Computed properties of Pb5As3H (P63/mcm)

Pb5As3H was built from Sr5As3H (P63/mcm) by replacing Sr by Pb.

VASP relaxed the cell in PBEsol, with PBE PAW potentials (H, As, Pb_d), a 520 eV cutoff, Gaussian smearing of 0.1 eV. A copy was also relaxed with the machine-learned potential PET-OMAD-S.

Computing times, on virtual CPUs of a shared server
Method | k-points | One run
PBEsol (VASP) | 4×4×4 | 2.4 min on 6 CPUs
PET-OMAD-S | n/a | under 1 s on 1 CPU
One run is the wall time to compute the 18-atom cell from scratch, at fixed geometry with those k-points, plus any analysis of its bands, orbitals and charges, which differs between methods.

A machine-learned potential finds that this structure, once disturbed, distorts and gains at least 59 meV per atom. The density of states is a broadened average over interpolated bands, and can be 20% or more from the value at the Fermi level itself.

The crystal is hexagonal (P63/mcm). Its primitive cell in POSCAR format:
Pb5As3H
1.0
8.8021 0 0
-4.401 7.6228 0
0 0 6.3697
H As Pb
2 6 10
Direct
0 0 0.5
0 0 0
0.3875 0 0.75
0.3875 0.3875 0.25
0 0.6125 0.25
0 0.3875 0.75
0.6125 0.6125 0.75
0.6125 0 0.25
0.7487 0.7487 0.25
0.7487 0 0.75
0 0.2513 0.25
0 0.7487 0.75
0.2513 0.2513 0.75
0.2513 0 0.25
0.3333 0.6667 0.5
0.6667 0.3333 0
0.6667 0.3333 0.5
0.3333 0.6667 0

At 0 K, PET-OMAD-S finds it unstable, with imaginary vibration at the zone centre (down to 197i cm⁻¹). In PBEsol it is unstable against its elements.

Property | PBEsol | PET-OMAD-S
Formation energy (eV/atom) | 0.110 | 0.121
Volume per atom (Å³) | 23.74 | 23.78
Density of states within 0.4 eV of E_F (states/eV per atom) | 0.30 | n/a

It has no band gap in PBEsol, and the states at the Fermi level are mainly As p and Pb p. With 5×5×6 k-points in place of 4×4×4, PBEsol gives a density of states within 0.4 eV of E_F of 0.33 states/eV per atom.